Relaxed structures: InGa3Al2N6

Biaxial strain was applied to InGa3Al2N6 in the (0001) plane. Positive strain is tensile. Indices refer to the conventional cell of the ordered crystal (P3m1). The atoms and the rest of the lattice relaxed, so that the only stress is the imposed one.

InGa3Al2N6 (P3m1), relaxed in PBE (VASP):
{"group": "P3m1", "cell": {"a": 3.241, "c": 15.905}, "sites": [["Al", "1b", "1/3", "2/3", 0.6714], ["Al", "1c", "2/3", "1/3", 0.1564], ["Ga", "1b", "1/3", "2/3", 0.9966], ["Ga", "1c", "2/3", "1/3", 0.5114], ["Ga", "1c", "2/3", "1/3", 0.832], ["In", "1b", "1/3", "2/3", 0.3328], ["N", "1b", "1/3", "2/3", 0.1209], ["N", "1b", "1/3", "2/3", 0.471], ["N", "1b", "1/3", "2/3", 0.7909], ["N", "1c", "2/3", "1/3", 0.2747], ["N", "1c", "2/3", "1/3", 0.6358], ["N", "1c", "2/3", "1/3", 0.956]]}

InGa3Al2N6 (P3m1), +0.75% biaxial strain in the (0001) plane, relaxed in PBE (VASP):
{"group": "P3m1", "cell": {"a": 3.265, "c": 15.846}, "sites": [["Al", "1b", "1/3", "2/3", 0.6711], ["Al", "1c", "2/3", "1/3", 0.1563], ["Ga", "1b", "1/3", "2/3", 0.9964], ["Ga", "1c", "2/3", "1/3", 0.5111], ["Ga", "1c", "2/3", "1/3", 0.8317], ["In", "1b", "1/3", "2/3", 0.3323], ["N", "1b", "1/3", "2/3", 0.1212], ["N", "1b", "1/3", "2/3", 0.4712], ["N", "1b", "1/3", "2/3", 0.7912], ["N", "1c", "2/3", "1/3", 0.2751], ["N", "1c", "2/3", "1/3", 0.636], ["N", "1c", "2/3", "1/3", 0.9563]]}

InGa3Al2N6 (P3m1), +1.5% biaxial strain in the (0001) plane, relaxed in PBE (VASP):
{"group": "P3m1", "cell": {"a": 3.29, "c": 15.786}, "sites": [["Al", "1b", "1/3", "2/3", 0.6709], ["Al", "1c", "2/3", "1/3", 0.1562], ["Ga", "1b", "1/3", "2/3", 0.9962], ["Ga", "1c", "2/3", "1/3", 0.5108], ["Ga", "1c", "2/3", "1/3", 0.8315], ["In", "1b", "1/3", "2/3", 0.3317], ["N", "1b", "1/3", "2/3", 0.1216], ["N", "1b", "1/3", "2/3", 0.4714], ["N", "1b", "1/3", "2/3", 0.7914], ["N", "1c", "2/3", "1/3", 0.2755], ["N", "1c", "2/3", "1/3", 0.6362], ["N", "1c", "2/3", "1/3", 0.9567]]}

InGa3Al2N6 (P3m1), +2.25% biaxial strain in the (0001) plane, relaxed in PBE (VASP):
{"group": "P3m1", "cell": {"a": 3.314, "c": 15.726}, "sites": [["Al", "1b", "1/3", "2/3", 0.6706], ["Al", "1c", "2/3", "1/3", 0.156], ["Ga", "1b", "1/3", "2/3", 0.996], ["Ga", "1c", "2/3", "1/3", 0.5104], ["Ga", "1c", "2/3", "1/3", 0.8312], ["In", "1b", "1/3", "2/3", 0.3312], ["N", "1b", "1/3", "2/3", 0.1219], ["N", "1b", "1/3", "2/3", 0.4716], ["N", "1b", "1/3", "2/3", 0.7917], ["N", "1c", "2/3", "1/3", 0.276], ["N", "1c", "2/3", "1/3", 0.6364], ["N", "1c", "2/3", "1/3", 0.957]]}

InGa3Al2N6 (P3m1), +2.25% biaxial strain in the (0001) plane, other dimensions held, relaxed in PBE (VASP):
{"group": "P3m1", "cell": {"a": 3.314, "c": 15.905}, "sites": [["Al", "1b", "1/3", "2/3", 0.6709], ["Al", "1c", "2/3", "1/3", 0.1564], ["Ga", "1b", "1/3", "2/3", 0.9963], ["Ga", "1c", "2/3", "1/3", 0.5107], ["Ga", "1c", "2/3", "1/3", 0.8316], ["In", "1b", "1/3", "2/3", 0.3315], ["N", "1b", "1/3", "2/3", 0.1216], ["N", "1b", "1/3", "2/3", 0.4712], ["N", "1b", "1/3", "2/3", 0.7913], ["N", "1c", "2/3", "1/3", 0.2756], ["N", "1c", "2/3", "1/3", 0.6361], ["N", "1c", "2/3", "1/3", 0.9566]]}
